Relaxed structures: NbCr2

In NbCr2, every Nb atom was replaced by V or Zr. Each began in the structure of NbCr2, and the atoms and the lattice relaxed within its symmetry.

NbCr2 (Fd-3m), relaxed in rVV10 (VASP):
{"group": "Fd-3m", "origin": 2, "cell": {"a": 6.975}, "sites": [["Cr", "16d", 0, 0, 0.5], ["Nb", "8a", 0.125, 0.125, 0.125]]}

VCr2 (Fd-3m), relaxed in PBEsol (our DFT code):
{"group": "Fd-3m", "origin": 2, "cell": {"a": 6.63}, "sites": [["Cr", "16d", 0, 0, 0.5], ["V", "8a", 0.125, 0.125, 0.125]]}

VCr2 (Fd-3m), relaxed in HSE06 (our DFT code):
{"group": "Fd-3m", "origin": 2, "cell": {"a": 6.616}, "sites": [["Cr", "16d", 0, 0, 0.5], ["V", "8a", 0.125, 0.125, 0.125]]}

VCr2 (Fd-3m), relaxed in HSEsol (our DFT code):
{"group": "Fd-3m", "origin": 2, "cell": {"a": 6.566}, "sites": [["Cr", "16d", 0, 0, 0.5], ["V", "8a", 0.125, 0.125, 0.125]]}

ZrCr2 (Fd-3m), relaxed in SG4 (VASP):
{"group": "Fd-3m", "origin": 2, "cell": {"a": 7.058}, "sites": [["Cr", "16d", 0, 0, 0.5], ["Zr", "8a", 0.125, 0.125, 0.125]]}

ZrCr2 (Fd-3m), relaxed in rVV10 (VASP):
{"group": "Fd-3m", "origin": 2, "cell": {"a": 7.156}, "sites": [["Cr", "16d", 0, 0, 0.5], ["Zr", "8a", 0.125, 0.125, 0.125]]}

ZrCr2 (Fd-3m), relaxed in HSEsol (our DFT code):
{"group": "Fd-3m", "origin": 2, "cell": {"a": 7.009}, "sites": [["Cr", "16d", 0, 0, 0.5], ["Zr", "8a", 0.125, 0.125, 0.125]]}

VCr2 (Fd-3m), held on the lattice of NbCr2, spin-polarized, relaxed in PBEsol (our DFT code):
{"group": "Fd-3m", "origin": 2, "cell": {"a": 6.87}, "sites": [["Cr", "16d", 0, 0, 0.5], ["V", "8a", 0.125, 0.125, 0.125]]}

VCr2 (Fd-3m), held on the lattice of NbCr2, spin-polarized, relaxed in r2SCAN (our DFT code) (doubtful):
{"group": "Fd-3m", "origin": 2, "cell": {"a": 6.914}, "sites": [["Cr", "16d", 0, 0, 0.5], ["V", "8a", 0.125, 0.125, 0.125]]}
